Computed properties of Ag2AlInS2Te2 (C2)

This crystal was built from AgGaSTe (I212121) by replacing 50% of the Ga by Al in an ordered pattern, then replacing Ga by In.

How was it computed?
We optimised the atoms and lattice with plane-wave HSE06 in VASP, keeping the symmetry. We then ran G0W0@HSE06 (VASP) on the result. For comparison we relaxed it with r2SCAN (VASP).

Computing times, on virtual CPUs of a shared AMD EPYC server
Method | k-points | One run
HSE06 (VASP) | 3×3×3 | not given
r2SCAN (VASP) | 6×6×6 | not given
revTPSS (VASP) | 6×6×6 | not given
TASK (GPAW) | 6×6×6 | 4.2 min on 8 CPUs
DD-r2SCANH (VASP) | 3×3×3 | not given
G0W0@HSE06 (VASP) | 2×2×2 | not given
evGW@r2SCAN (VASP) | 2×2×2 | not given
One run is the wall time to compute the 8-atom cell from scratch, at fixed geometry with those k-points, plus any analysis of its bands, orbitals and charges, which differs between methods. One run of DD-r2SCANH (VASP) leaves out the run for its permittivity. Semilocal runs correct the energies, forces and stresses of HSE06 (VASP) for a coarse k-mesh, and a single run's time leaves them out.

The G0W0@HSE06 gap is rough, as its basis and k-mesh aren't fully converged. Spin-orbit coupling is left out of the properties listed below, though the crystal holds Te. The formation energy's elemental references include the S8 molecule. The HSE06 k-mesh is coarse, which can put its gap about 0.05 eV off.

Where are the atoms?
Monoclinic, C2 (No. 5), with a = 8.715 Å, b = 11.548 Å, c = 6.037 Å, β = 133.6°
S 4c (0.209, 0.2445, 0.473)
Al 2b (0, 0.1421, 1/2)
In 2a (0, 0.3687, 0)
Ag 2b (0, 0.6416, 1/2), 2a (0, 0.8458, 0)
Te 4c (0.269, 0.5064, 0.021)

What is known of its stability?
At 0 K, the machine-learned potential PET-MAD-S 1.6 finds no imaginary vibration in a supercell of 64 atoms.

What does the calculation predict?
Property | HSE06 | G0W0@HSE06 | r2SCAN
Band gap (eV) | 1.64 | 1.86 | 1.15
Formation energy (eV/atom) | −0.554 | n/a | −0.545
Volume per atom (Å³) | 27.48 | n/a | 27.25
Harmonic-mean electron mass (m_e) | n/a | n/a | 0.156

In HSE06 the gap is direct. evGW@r2SCAN tends to overestimate gaps. The self-consistent evGW@r2SCAN in the program VASP gives a band gap of 1.81 eV. PBEsol in the program VASP disagrees on the band gap, giving 0.59 eV. Local-orbital PBEsol in the program GPAW disagrees on the band gap, giving 0.65 eV.